Computed properties of Ti4Nb3WCu4 (I4mm)

Ti4Nb3WCu4 was derived from TiWCu (P4/nmm) by replacing 75% of the W by Nb in an ordered pattern.

How was it computed?
The DFT code relaxed the cell in r2SCAN, with the DFT code's soft PAW datasets, plane waves to 500 eV, Gaussian smearing of 0.1 eV. A copy was also relaxed with PBEsol and the machine-learned potential PET-OMat-S.

Computing times, on virtual CPUs of a shared AMD EPYC server
Method | k-points | One run
r2SCAN | 7×7×7 | 1.9 min on 1 CPU
PBEsol | 7×7×7 | 80 s on 1 CPU
PET-OMat-S | n/a | under 1 s on 1 CPU
One run is the wall time to compute the 12-atom cell from scratch, at fixed geometry with those k-points, plus any analysis of its bands, orbitals and charges, which differs between methods.

r2SCAN: This metal's shear constants change too much with the k-mesh or smearing to give. The density of states is a broadened average over interpolated bands, and can be 20% or more from the value at the Fermi level itself.

Where are the atoms?
The crystal is tetragonal (I4mm). Its primitive cell in fractional coordinates:
a, b, c = 4.518, 4.518, 9.496 Å; α, β, γ = 103.76°, 103.76°, 90°
Ti 0.8645 0.8645 0.229
Ti 0.3645 0.3645 0.229
Ti 0.6364 0.1364 0.7729
Ti 0.1376 0.6376 0.7752
Cu 0.2156 0.2156 0.9311
Cu 0.7156 0.7156 0.9311
Cu 0.286 0.786 0.072
Cu 0.785 0.285 0.07
Nb 0.0432 0.0432 0.5863
Nb 0.5432 0.5432 0.5863
Nb 0.9545 0.4545 0.4089
W 0.454 0.954 0.4079

What does the calculation predict?
Formation energy (eV/atom): r2SCAN gives −0.091, PBEsol gives −0.101, PET-OMat-S gives −0.088
Volume per atom (Å³): r2SCAN gives 15.21, PBEsol gives 14.88, PET-OMat-S gives 15.49
Bulk modulus (GPa): r2SCAN gives 158, PBEsol gives 163, PET-OMat-S gives 144
Density of states within 0.4 eV of E_F (states/eV per atom): r2SCAN gives 0.79, PBEsol gives 0.81

It has no band gap in r2SCAN, and the states at the Fermi level are mainly Ti d and Nb d.

What is known of its stability?
At 0 K, PBEsol finds no imaginary vibration at the zone centre.